Relaxed structures: RbBr

In strained RbBr, one Rb atom in 16 was replaced by Ca or Ba. All runs used one cell of 32 atoms, in which the atoms and the lattice normal to the strained plane relaxed.

RbBr (Immm), under +3% of biaxial strain in the (110) plane, relaxed in PBE (Quantum ESPRESSO):
{"group": "Immm", "cell": {"a": 4.847, "b": 5.112, "c": 7.229}, "sites": [["Br", "2c", 0, 0, 0.5], ["Rb", "2a", 0, 0, 0]]}

Ca substituting for Rb in RbBr (Immm), under +3% of biaxial strain in the (110) plane, 1 in 16, spin-polarized, relaxed in PBE (Quantum ESPRESSO):
{"group": "Fmmm", "cell": {"a": 14.458, "b": 19.337, "c": 20.447}, "sites": [["Br", "8d", 0.25, 0, 0.25], ["Br", "8e", 0.25, 0.25, 0], ["Br", "8f", 0.25, 0.25, 0.25], ["Br", "8g", 0.2069, 0, 0], ["Br", "16m", 0, 0.1076, 0.1062], ["Br", "16m", 0, 0.1253, 0.3745], ["Ca", "4a", 0, 0, 0], ["Rb", "4b", 0, 0, 0.5], ["Rb", "8c", 0, 0.25, 0.25], ["Rb", "8h", 0, 0.2499, 0.5], ["Rb", "8i", 0, 0, 0.2487], ["Rb", "32p", 0.2491, 0.1245, 0.1244]]}

Ba substituting for Rb in RbBr (Immm), under +3% of biaxial strain in the (110) plane, 1 in 16, relaxed in PBE (Quantum ESPRESSO):
{"group": "Fmmm", "cell": {"a": 14.458, "b": 19.551, "c": 20.447}, "sites": [["Ba", "4a", 0, 0, 0], ["Br", "8d", 0.25, 0, 0.25], ["Br", "8e", 0.25, 0.25, 0], ["Br", "8f", 0.25, 0.25, 0.25], ["Br", "8g", 0.2291, 0, 0], ["Br", "16m", 0, 0.1168, 0.1165], ["Br", "16m", 0, 0.1249, 0.3747], ["Rb", "4b", 0, 0, 0.5], ["Rb", "8c", 0, 0.25, 0.25], ["Rb", "8h", 0, 0.2477, 0.5], ["Rb", "8i", 0, 0, 0.2512], ["Rb", "32p", 0.248, 0.1258, 0.3743]]}
